Relaxed structures: NaH6PO6

Hydrostatic pressure was applied to NaH6PO6. The atoms and the lattice relaxed at each pressure.

NaH6PO6 (P212121), relaxed in r2SCAN:
{"group": "P2_12_12_1", "cell": {"a": 6.558, "b": 7.185, "c": 11.247}, "sites": [["H", "4a", 0.0134, 0.5659, 0.1239], ["H", "4a", 0.015, 0.9041, 0.8483], ["H", "4a", 0.0922, 0.5287, 0.9964], ["H", "4a", 0.1253, 0.3514, 0.2448], ["H", "4a", 0.1434, 0.5297, 0.3205], ["H", "4a", 0.2264, 0.7346, 0.5336], ["Na", "4a", 0.2168, 0.8908, 0.0784], ["O", "4a", 0.0222, 0.6217, 0.0448], ["O", "4a", 0.0461, 0.4554, 0.2742], ["O", "4a", 0.0532, 0.2259, 0.7153], ["O", "4a", 0.0675, 0.0128, 0.898], ["O", "4a", 0.183, 0.7795, 0.616], ["O", "4a", 0.1961, 0.3347, 0.9145], ["P", "4a", 0.0411, 0.216, 0.8484]]}

NaH6PO6 (P212121), relaxed in PBEsol:
{"group": "P2_12_12_1", "cell": {"a": 6.661, "b": 7.239, "c": 11.04}, "sites": [["H", "4a", 0.0106, 0.9022, 0.8433], ["H", "4a", 0.0152, 0.5674, 0.132], ["H", "4a", 0.0841, 0.5266, 0.9989], ["H", "4a", 0.1359, 0.3577, 0.2433], ["H", "4a", 0.1532, 0.5343, 0.3245], ["H", "4a", 0.2348, 0.73, 0.5323], ["Na", "4a", 0.2122, 0.8875, 0.076], ["O", "4a", 0.0161, 0.6214, 0.049], ["O", "4a", 0.0557, 0.2383, 0.7125], ["O", "4a", 0.0561, 0.4608, 0.2753], ["O", "4a", 0.0677, 0.0167, 0.8943], ["O", "4a", 0.1867, 0.7784, 0.6178], ["O", "4a", 0.1868, 0.3398, 0.9191], ["P", "4a", 0.0365, 0.2192, 0.8487]]}

NaH6PO6 (P212121), at 2.5 GPa, relaxed in r2SCAN (doubtful: two programs disagree under PBEsol):
{"group": "P2_12_12_1", "cell": {"a": 6.163, "b": 7.015, "c": 11.251}, "sites": [["H", "4a", 0.0172, 0.5558, 0.1194], ["H", "4a", 0.0219, 0.89, 0.8488], ["H", "4a", 0.1093, 0.5274, 0.9918], ["H", "4a", 0.1138, 0.3373, 0.2352], ["H", "4a", 0.1371, 0.5211, 0.3106], ["H", "4a", 0.2241, 0.7366, 0.5252], ["Na", "4a", 0.2171, 0.8925, 0.0784], ["O", "4a", 0.0319, 0.618, 0.0419], ["O", "4a", 0.0324, 0.4455, 0.2646], ["O", "4a", 0.0362, 0.2127, 0.7137], ["O", "4a", 0.0681, 0.0053, 0.8994], ["O", "4a", 0.1902, 0.7815, 0.61], ["O", "4a", 0.2154, 0.3322, 0.9044], ["P", "4a", 0.0409, 0.2101, 0.8468]]}

NaH6PO6 (P212121), at 2.5 GPa, relaxed in PBEsol (doubtful: two programs disagree under PBEsol):
{"group": "P2_12_12_1", "cell": {"a": 6.322, "b": 7.074, "c": 10.989}, "sites": [["H", "4a", 0.0123, 0.8889, 0.8452], ["H", "4a", 0.0127, 0.5632, 0.1293], ["H", "4a", 0.0911, 0.5288, 0.995], ["H", "4a", 0.1292, 0.3484, 0.2342], ["H", "4a", 0.1487, 0.5284, 0.3178], ["H", "4a", 0.2397, 0.7306, 0.5273], ["Na", "4a", 0.2088, 0.8904, 0.077], ["O", "4a", 0.0162, 0.6218, 0.0466], ["O", "4a", 0.0452, 0.2256, 0.7102], ["O", "4a", 0.0462, 0.4539, 0.2679], ["O", "4a", 0.0636, 0.011, 0.8975], ["O", "4a", 0.1968, 0.3403, 0.9125], ["O", "4a", 0.1979, 0.7807, 0.6154], ["P", "4a", 0.0333, 0.2147, 0.8477]]}

NaH6PO6 (P212121), at 5 GPa, relaxed in r2SCAN (doubtful: two programs disagree under PBEsol):
{"group": "P2_12_12_1", "cell": {"a": 5.91, "b": 6.898, "c": 11.222}, "sites": [["H", "4a", 0.0183, 0.5489, 0.1171], ["H", "4a", 0.0259, 0.8791, 0.8492], ["H", "4a", 0.1038, 0.3298, 0.2302], ["H", "4a", 0.1201, 0.5253, 0.9895], ["H", "4a", 0.1343, 0.5171, 0.3056], ["H", "4a", 0.2235, 0.7394, 0.5203], ["Na", "4a", 0.2161, 0.8925, 0.0786], ["O", "4a", 0.0229, 0.4418, 0.2599], ["O", "4a", 0.0233, 0.2024, 0.7129], ["O", "4a", 0.0367, 0.6145, 0.0403], ["O", "4a", 0.0643, 0.9989, 0.9009], ["O", "4a", 0.1964, 0.7829, 0.6067], ["O", "4a", 0.2271, 0.3283, 0.8987], ["P", "4a", 0.0388, 0.2049, 0.8461]]}

NaH6PO6 (P212121), at 5 GPa, relaxed in PBEsol (doubtful: two programs disagree under PBEsol):
{"group": "P2_12_12_1", "cell": {"a": 6.008, "b": 6.938, "c": 11.038}, "sites": [["H", "4a", 0.0138, 0.5541, 0.1243], ["H", "4a", 0.0188, 0.8764, 0.8456], ["H", "4a", 0.107, 0.5262, 0.991], ["H", "4a", 0.1182, 0.338, 0.2271], ["H", "4a", 0.1406, 0.5233, 0.3096], ["H", "4a", 0.2344, 0.7335, 0.5205], ["Na", "4a", 0.2091, 0.8915, 0.0775], ["O", "4a", 0.025, 0.6175, 0.0431], ["O", "4a", 0.0307, 0.2128, 0.7097], ["O", "4a", 0.0325, 0.4467, 0.2604], ["O", "4a", 0.0631, 0.0038, 0.899], ["O", "4a", 0.2023, 0.783, 0.6101], ["O", "4a", 0.2152, 0.3363, 0.9039], ["P", "4a", 0.0342, 0.209, 0.8466]]}

NaH6PO6 (P212121), at 7.5 GPa, relaxed in r2SCAN (doubtful: two programs disagree under PBEsol):
{"group": "P2_12_12_1", "cell": {"a": 5.734, "b": 6.805, "c": 11.18}, "sites": [["H", "4a", 0.0185, 0.545, 0.1158], ["H", "4a", 0.0297, 0.8714, 0.8498], ["H", "4a", 0.0942, 0.3249, 0.2261], ["H", "4a", 0.1272, 0.5246, 0.988], ["H", "4a", 0.1334, 0.514, 0.3022], ["H", "4a", 0.2235, 0.741, 0.5169], ["Na", "4a", 0.2146, 0.8922, 0.0792], ["O", "4a", 0.0128, 0.1951, 0.7123], ["O", "4a", 0.0158, 0.4404, 0.2566], ["O", "4a", 0.0388, 0.6127, 0.0391], ["O", "4a", 0.0609, 0.9946, 0.9023], ["O", "4a", 0.2018, 0.7837, 0.6044], ["O", "4a", 0.2341, 0.3263, 0.8947], ["P", "4a", 0.0363, 0.2015, 0.8456]]}

NaH6PO6 (P212121), at 7.5 GPa, relaxed in PBEsol (doubtful: two programs disagree under PBEsol):
{"group": "P2_12_12_1", "cell": {"a": 5.78, "b": 6.843, "c": 11.043}, "sites": [["H", "4a", 0.0148, 0.5487, 0.121], ["H", "4a", 0.0243, 0.8672, 0.8461], ["H", "4a", 0.1076, 0.3315, 0.2221], ["H", "4a", 0.1191, 0.5243, 0.9884], ["H", "4a", 0.136, 0.5201, 0.3043], ["H", "4a", 0.231, 0.7363, 0.5161], ["Na", "4a", 0.2084, 0.8917, 0.078], ["O", "4a", 0.0183, 0.2031, 0.7093], ["O", "4a", 0.0219, 0.4434, 0.2556], ["O", "4a", 0.0313, 0.6145, 0.0405], ["O", "4a", 0.0606, 0.9983, 0.9003], ["O", "4a", 0.2065, 0.7844, 0.6067], ["O", "4a", 0.2277, 0.3327, 0.8981], ["P", "4a", 0.0338, 0.2044, 0.8459]]}
